Crystal record: ZrTi2S (Cmcm)

The starting structure is a calculated one from the Alexandria database (agm005735391).

r2SCAN: meta-GGA DFT, gave the structure
HSE06: hybrid DFT, relaxed for itself
PBEsol: plane-wave DFT, relaxed for itself
PET-OMat-S: machine-learned potential, relaxed for itself

Computing times, on virtual CPUs of a shared AMD EPYC server
Method | k-points | One run
r2SCAN | 11×11×5 | 88 s on 1 CPU
PBEsol | 11×11×5 | 44 s on 1 CPU
r2SCAN+SOC | 11×11×5 | 1.8 min on 4 CPUs
HSE06 | 9×9×4 | 98 s on 6 CPUs
PET-OMat-S | n/a | under 1 s on 1 CPU
PBEsol+DMFT (w2dynamics) | 10×10×4 | not given
One run is the wall time to compute the 8-atom cell from scratch, at fixed geometry with those k-points, plus any analysis of its bands, orbitals and charges, which differs between methods. DMFT's k-points and times are for primitive cells, which can have fewer atoms, and one run covers its bands and all the iterations of its loop.

The formation energy's elemental references include the S8 molecule. HSE06 tends to make a metal's bands too wide and its moments too large, so a GGA is often nearer to measurement. The density of states is a broadened average over interpolated bands, and can be 20% or more from the value at the Fermi level itself.

Property | r2SCAN | HSE06 | PBEsol | PET-OMat-S
Formation energy (eV/atom) | −0.996 | −0.980 | −1.006 | −0.885
Volume per atom (Å³) | 16.37 | 16.15 | 15.85 | 16.44
Bulk modulus (GPa) | 145 | 151 | 151 | 134
Density of states at E_F (states/eV per atom) | 0.65 | 0.43 | 0.69 | n/a
Shear modulus (GPa) | 86 | 94 | 85 | 73
Debye temperature from elasticity (K) | 512 | 535 | 508 | 473
Highest phonon at Γ (cm⁻¹) | n/a | 355 | 362 | 349

It has no band gap in r2SCAN, and the states at the Fermi level are mainly Ti d. It has none in HSE06 either. Dynamical mean-field theory (PBEsol+DMFT in w2dynamics; U = 3.7 eV and J = 0.57 eV on Ti d; a static U of 3 eV on S p) describes the paramagnet at 600 K. Such results depend on U and J, and some true Mott insulators stay metals. The paramagnet is a Fermi liquid. It has a mass enhancement of 1.2 and no large unscreened d moment.

At 0 K, PBEsol finds no imaginary vibration at the zone centre.

The crystal is orthorhombic (Cmcm). Its primitive cell in POSCAR format:
ZrTi2S
1.0
1.7445 -4.8402 0
1.7445 4.8402 0
0 0 7.7542
S Ti Zr
2 4 2
Direct
0.2354 0.7646 0.25
0.7646 0.2354 0.75
0.6452 0.3548 0.0478
0.3548 0.6452 0.9522
0.3548 0.6452 0.5478
0.6452 0.3548 0.4522
0.9504 0.0496 0.25
0.0496 0.9504 0.75